Relaxed structures: Se

In pure Se, every Se atom was replaced by S or Te. Each began in the structure of Se, and the atoms and the lattice relaxed within its symmetry.

Se (P21), relaxed in rev-vdW-DF2 (VASP) (doubtful):
{"group": "P2_1", "cell": {"a": 4.119, "b": 6.363, "c": 4.126, "beta": 90.97}, "sites": [["Se", "2a", 0.0224, 0.7495, 0.6914], ["Se", "2a", 0.31, 0.5011, 0.0306]]}

Se (P21), relaxed in HSE06+D3(BJ) (VASP):
{"group": "P2_1", "cell": {"a": 4.102, "b": 6.174, "c": 4.105, "beta": 91.0}, "sites": [["Se", "2a", 0.015, 0.7493, 0.6974], ["Se", "2a", 0.3034, 0.5013, 0.0233]]}

S (C2221), relaxed in rev-vdW-DF2 (VASP):
{"group": "C222_1", "cell": {"a": 5.155, "b": 8.182, "c": 4.574}, "sites": [["S", "8c", 0.178, 0.0985, 0.1718]]}

S (C2221), relaxed in LDA (GPAW):
{"group": "C222_1", "cell": {"a": 4.966, "b": 7.967, "c": 4.398}, "sites": [["S", "8c", 0.1856, 0.1011, 0.1744]]}

S (C2221), relaxed in HSE06+D3(BJ) (VASP):
{"group": "C222_1", "cell": {"a": 5.179, "b": 7.923, "c": 4.678}, "sites": [["S", "8c", 0.1696, 0.097, 0.1523]]}

Te (P41), relaxed in LDA (GPAW):
{"group": "P4_1", "cell": {"a": 4.16, "c": 7.063}, "sites": [["Te", "4a", 0.0361, 0.3731, 0.0003]]}

Te (P41), relaxed in r2SCAN+D3(BJ) (GPAW):
{"group": "P4_1", "cell": {"a": 4.395, "c": 7.244}, "sites": [["Te", "4a", 0.0225, 0.3388, 0.0003]]}

Te (P41), relaxed in HSE06+D3(BJ) (VASP):
{"group": "P4_1", "cell": {"a": 4.162, "c": 7.062}, "sites": [["Te", "4a", 0.0204, 0.6354, 0.5003]]}
